Relaxed structures: InSb3S2Te4

Biaxial strain was applied to InSb3S2Te4 in the (001) plane. Positive strain is tensile. Indices refer to the conventional cell of the ordered crystal (Pm). The atoms and the rest of the lattice relaxed, so that the only stress is the imposed one.

InSb3S2Te4 (Pm), relaxed in rev-vdW-DF2 (VASP):
{"group": "Pm", "cell": {"a": 7.22, "b": 4.19, "c": 10.164, "beta": 103.78}, "sites": [["In", "1a", 0.5694, 0, 0.793], ["S", "1a", 0.2144, 0, 0.6572], ["S", "1b", 0.2864, 0.5, 0.338], ["Sb", "1a", 0.3929, 0, 0.2031], ["Sb", "1b", 0.1027, 0.5, 0.7918], ["Sb", "1b", 0.9201, 0.5, 0.2062], ["Te", "1a", 0.0008, 0, 0.9921], ["Te", "1a", 0.8088, 0, 0.3825], ["Te", "1b", 0.5103, 0.5, 0.0021], ["Te", "1b", 0.6942, 0.5, 0.634]]}

InSb3S2Te4 (Pm), relaxed in r2SCAN+D3(BJ) (VASP):
{"group": "Pm", "cell": {"a": 7.165, "b": 4.15, "c": 10.339, "beta": 103.72}, "sites": [["In", "1a", 0.5704, 0, 0.7974], ["S", "1a", 0.2152, 0, 0.6672], ["S", "1b", 0.2862, 0.5, 0.3275], ["Sb", "1a", 0.3929, 0, 0.1976], ["Sb", "1b", 0.1021, 0.5, 0.7968], ["Sb", "1b", 0.9182, 0.5, 0.2023], ["Te", "1a", 0.0006, 0, 0.9936], ["Te", "1a", 0.8082, 0, 0.3741], ["Te", "1b", 0.5108, 0.5, 0.0005], ["Te", "1b", 0.6954, 0.5, 0.6431]]}

InSb3S2Te4 (Pm), -2% biaxial strain in the (001) plane, relaxed in HSE06+D3 (VASP):
{"group": "Pm", "cell": {"a": 7.054, "b": 4.039, "c": 10.664, "beta": 102.68}, "sites": [["In", "1a", 0.5567, 0, 0.7928], ["S", "1a", 0.2056, 0, 0.6717], ["S", "1b", 0.2884, 0.5, 0.3164], ["Sb", "1a", 0.3867, 0, 0.1838], ["Sb", "1b", 0.1035, 0.5, 0.8066], ["Sb", "1b", 0.918, 0.5, 0.2087], ["Te", "1a", 0.006, 0, 0.0007], ["Te", "1a", 0.8083, 0, 0.3728], ["Te", "1b", 0.521, 0.5, 0.9948], ["Te", "1b", 0.7059, 0.5, 0.6518]]}

InSb3S2Te4 (Pm), -2% biaxial strain in the (001) plane, relaxed in rev-vdW-DF2 (VASP):
{"group": "Pm", "cell": {"a": 7.076, "b": 4.106, "c": 10.406, "beta": 103.83}, "sites": [["In", "1a", 0.5766, 0, 0.799], ["S", "1a", 0.2138, 0, 0.6599], ["S", "1b", 0.2898, 0.5, 0.3375], ["Sb", "1a", 0.3992, 0, 0.2043], ["Sb", "1b", 0.0979, 0.5, 0.7903], ["Sb", "1b", 0.918, 0.5, 0.2019], ["Te", "1a", 0.8115, 0, 0.3807], ["Te", "1a", 0.999, 0, 0.9918], ["Te", "1b", 0.5065, 0.5, 0.0014], ["Te", "1b", 0.6878, 0.5, 0.6333]]}

InSb3S2Te4 (Pm), -2% biaxial strain in the (001) plane, relaxed in r2SCAN+D3(BJ) (VASP):
{"group": "Pm", "cell": {"a": 7.022, "b": 4.067, "c": 10.567, "beta": 103.94}, "sites": [["In", "1a", 0.5777, 0, 0.8036], ["S", "1a", 0.2133, 0, 0.6691], ["S", "1b", 0.2906, 0.5, 0.3282], ["Sb", "1a", 0.4007, 0, 0.2], ["Sb", "1b", 0.0968, 0.5, 0.7946], ["Sb", "1b", 0.9173, 0.5, 0.1973], ["Te", "1a", 0.811, 0, 0.3723], ["Te", "1a", 0.9984, 0, 0.9928], ["Te", "1b", 0.5064, 0.5, 0.0003], ["Te", "1b", 0.6879, 0.5, 0.6419]]}

InSb3S2Te4 (Pm), -1% biaxial strain in the (001) plane, relaxed in HSE06+D3 (VASP):
{"group": "Pm", "cell": {"a": 7.126, "b": 4.081, "c": 10.574, "beta": 102.38}, "sites": [["In", "1a", 0.5559, 0, 0.7913], ["S", "1a", 0.2091, 0, 0.6714], ["S", "1b", 0.2836, 0.5, 0.3154], ["Sb", "1a", 0.3814, 0, 0.183], ["Sb", "1b", 0.107, 0.5, 0.8069], ["Sb", "1b", 0.9167, 0.5, 0.21], ["Te", "1a", 0.0073, 0, 0.0004], ["Te", "1a", 0.8069, 0, 0.3732], ["Te", "1b", 0.5214, 0.5, 0.995], ["Te", "1b", 0.7105, 0.5, 0.6535]]}

InSb3S2Te4 (Pm), -1% biaxial strain in the (001) plane, relaxed in rev-vdW-DF2 (VASP):
{"group": "Pm", "cell": {"a": 7.148, "b": 4.148, "c": 10.288, "beta": 103.81}, "sites": [["In", "1a", 0.5731, 0, 0.7962], ["S", "1a", 0.2141, 0, 0.6587], ["S", "1b", 0.2882, 0.5, 0.3376], ["Sb", "1a", 0.3962, 0, 0.2036], ["Sb", "1b", 0.1002, 0.5, 0.7911], ["Sb", "1b", 0.9191, 0.5, 0.2039], ["Te", "1a", 0.81, 0, 0.3815], ["Te", "1a", 0.9997, 0, 0.9919], ["Te", "1b", 0.5085, 0.5, 0.0017], ["Te", "1b", 0.6909, 0.5, 0.6337]]}

InSb3S2Te4 (Pm), -1% biaxial strain in the (001) plane, relaxed in r2SCAN+D3(BJ) (VASP):
{"group": "Pm", "cell": {"a": 7.094, "b": 4.108, "c": 10.455, "beta": 103.87}, "sites": [["In", "1a", 0.5746, 0, 0.8008], ["S", "1a", 0.2143, 0, 0.6684], ["S", "1b", 0.2885, 0.5, 0.3278], ["Sb", "1a", 0.3972, 0, 0.1989], ["Sb", "1b", 0.0993, 0.5, 0.7956], ["Sb", "1b", 0.9177, 0.5, 0.1995], ["Te", "1a", 0.8094, 0, 0.373], ["Te", "1a", 0.999, 0, 0.9931], ["Te", "1b", 0.5085, 0.5, 0.0005], ["Te", "1b", 0.6914, 0.5, 0.6424]]}

InSb3S2Te4 (Pm), +1% biaxial strain in the (001) plane, relaxed in HSE06+D3 (VASP):
{"group": "Pm", "cell": {"a": 7.271, "b": 4.163, "c": 10.313, "beta": 102.3}, "sites": [["In", "1a", 0.5551, 0, 0.7877], ["S", "1a", 0.2154, 0, 0.6682], ["S", "1b", 0.2756, 0.5, 0.3174], ["Sb", "1a", 0.3736, 0, 0.1848], ["Sb", "1b", 0.1127, 0.5, 0.8051], ["Sb", "1b", 0.9159, 0.5, 0.2125], ["Te", "1a", 0.0099, 0, 0.9983], ["Te", "1a", 0.8071, 0, 0.3755], ["Te", "1b", 0.5195, 0.5, 0.9965], ["Te", "1b", 0.7153, 0.5, 0.654]]}

InSb3S2Te4 (Pm), +1% biaxial strain in the (001) plane, relaxed in rev-vdW-DF2 (VASP):
{"group": "Pm", "cell": {"a": 7.292, "b": 4.232, "c": 10.037, "beta": 103.73}, "sites": [["In", "1a", 0.5656, 0, 0.7899], ["S", "1a", 0.2149, 0, 0.6553], ["S", "1b", 0.2844, 0.5, 0.3387], ["Sb", "1a", 0.3893, 0, 0.2027], ["Sb", "1b", 0.1053, 0.5, 0.7922], ["Sb", "1b", 0.9211, 0.5, 0.2086], ["Te", "1a", 0.0023, 0, 0.992], ["Te", "1a", 0.8079, 0, 0.3835], ["Te", "1b", 0.5118, 0.5, 0.0026], ["Te", "1b", 0.6974, 0.5, 0.6344]]}

InSb3S2Te4 (Pm), +1% biaxial strain in the (001) plane, relaxed in r2SCAN+D3(BJ) (VASP):
{"group": "Pm", "cell": {"a": 7.236, "b": 4.191, "c": 10.217, "beta": 103.47}, "sites": [["In", "1a", 0.5654, 0, 0.7933], ["S", "1a", 0.216, 0, 0.6653], ["S", "1b", 0.2832, 0.5, 0.3274], ["Sb", "1a", 0.3877, 0, 0.1961], ["Sb", "1b", 0.1053, 0.5, 0.7979], ["Sb", "1b", 0.9186, 0.5, 0.2056], ["Te", "1a", 0.0033, 0, 0.9943], ["Te", "1a", 0.8075, 0, 0.3756], ["Te", "1b", 0.5131, 0.5, 0.0003], ["Te", "1b", 0.7, 0.5, 0.644]]}

InSb3S2Te4 (Pm), +2% biaxial strain in the (001) plane, relaxed in HSE06+D3 (VASP):
{"group": "Pm", "cell": {"a": 7.344, "b": 4.204, "c": 10.192, "beta": 102.28}, "sites": [["In", "1a", 0.5547, 0, 0.7857], ["S", "1a", 0.2185, 0, 0.6668], ["S", "1b", 0.2713, 0.5, 0.3182], ["Sb", "1a", 0.3695, 0, 0.1855], ["Sb", "1b", 0.1159, 0.5, 0.8044], ["Sb", "1b", 0.9158, 0.5, 0.2138], ["Te", "1a", 0.0115, 0, 0.9971], ["Te", "1a", 0.8079, 0, 0.3767], ["Te", "1b", 0.5177, 0.5, 0.9973], ["Te", "1b", 0.7173, 0.5, 0.6544]]}

InSb3S2Te4 (Pm), +2% biaxial strain in the (001) plane, relaxed in rev-vdW-DF2 (VASP):
{"group": "Pm", "cell": {"a": 7.365, "b": 4.274, "c": 9.908, "beta": 103.75}, "sites": [["In", "1a", 0.5627, 0, 0.7869], ["S", "1a", 0.2157, 0, 0.6534], ["S", "1b", 0.282, 0.5, 0.3397], ["Sb", "1a", 0.3859, 0, 0.2029], ["Sb", "1b", 0.1079, 0.5, 0.7921], ["Sb", "1b", 0.9222, 0.5, 0.2108], ["Te", "1a", 0.0039, 0, 0.9917], ["Te", "1a", 0.8075, 0, 0.3846], ["Te", "1b", 0.5122, 0.5, 0.0033], ["Te", "1b", 0.7, 0.5, 0.6346]]}

InSb3S2Te4 (Pm), +2% biaxial strain in the (001) plane, relaxed in r2SCAN+D3(BJ) (VASP):
{"group": "Pm", "cell": {"a": 7.308, "b": 4.233, "c": 10.09, "beta": 103.21}, "sites": [["In", "1a", 0.5618, 0, 0.7896], ["S", "1a", 0.2179, 0, 0.6631], ["S", "1b", 0.2791, 0.5, 0.3277], ["Sb", "1a", 0.3822, 0, 0.1952], ["Sb", "1b", 0.1089, 0.5, 0.7984], ["Sb", "1b", 0.9187, 0.5, 0.2088], ["Te", "1a", 0.006, 0, 0.9944], ["Te", "1a", 0.8071, 0, 0.3774], ["Te", "1b", 0.514, 0.5, 0.0004], ["Te", "1b", 0.7044, 0.5, 0.6449]]}

InSb3S2Te4 (Pm), +2% biaxial strain in the (001) plane, other dimensions held, relaxed in HSE06+D3 (VASP):
{"group": "Pm", "cell": {"a": 7.343, "b": 4.204, "c": 10.444, "beta": 102.69}, "sites": [["In", "1a", 0.5525, 0, 0.7875], ["S", "1a", 0.2141, 0, 0.6743], ["S", "1b", 0.2749, 0.5, 0.3108], ["Sb", "1a", 0.371, 0, 0.18], ["Sb", "1b", 0.1137, 0.5, 0.8093], ["Sb", "1b", 0.9179, 0.5, 0.2124], ["Te", "1a", 0.0104, 0, 0.9982], ["Te", "1a", 0.8132, 0, 0.3721], ["Te", "1b", 0.5177, 0.5, 0.9959], ["Te", "1b", 0.7144, 0.5, 0.6596]]}

InSb3S2Te4 (Pm), +2% biaxial strain in the (001) plane, other dimensions held, relaxed in rev-vdW-DF2 (VASP):
{"group": "Pm", "cell": {"a": 7.365, "b": 4.274, "c": 10.176, "beta": 104.05}, "sites": [["In", "1a", 0.5615, 0, 0.7869], ["S", "1a", 0.212, 0, 0.6621], ["S", "1b", 0.2851, 0.5, 0.3312], ["Sb", "1a", 0.3882, 0, 0.1968], ["Sb", "1b", 0.1061, 0.5, 0.7985], ["Sb", "1b", 0.9233, 0.5, 0.2101], ["Te", "1a", 0.0024, 0, 0.9939], ["Te", "1a", 0.8096, 0, 0.3803], ["Te", "1b", 0.513, 0.5, 0.0013], ["Te", "1b", 0.6987, 0.5, 0.6389]]}

InSb3S2Te4 (Pm), +2% biaxial strain in the (001) plane, other dimensions held, relaxed in r2SCAN+D3(BJ) (VASP):
{"group": "Pm", "cell": {"a": 7.308, "b": 4.233, "c": 10.347, "beta": 103.96}, "sites": [["In", "1a", 0.5598, 0, 0.7909], ["S", "1a", 0.212, 0, 0.6712], ["S", "1b", 0.2852, 0.5, 0.3206], ["Sb", "1a", 0.3864, 0, 0.1903], ["Sb", "1b", 0.1053, 0.5, 0.8036], ["Sb", "1b", 0.9219, 0.5, 0.2071], ["Te", "1a", 0.004, 0, 0.9956], ["Te", "1a", 0.8121, 0, 0.3723], ["Te", "1b", 0.5142, 0.5, 0.9993], ["Te", "1b", 0.6993, 0.5, 0.649]]}
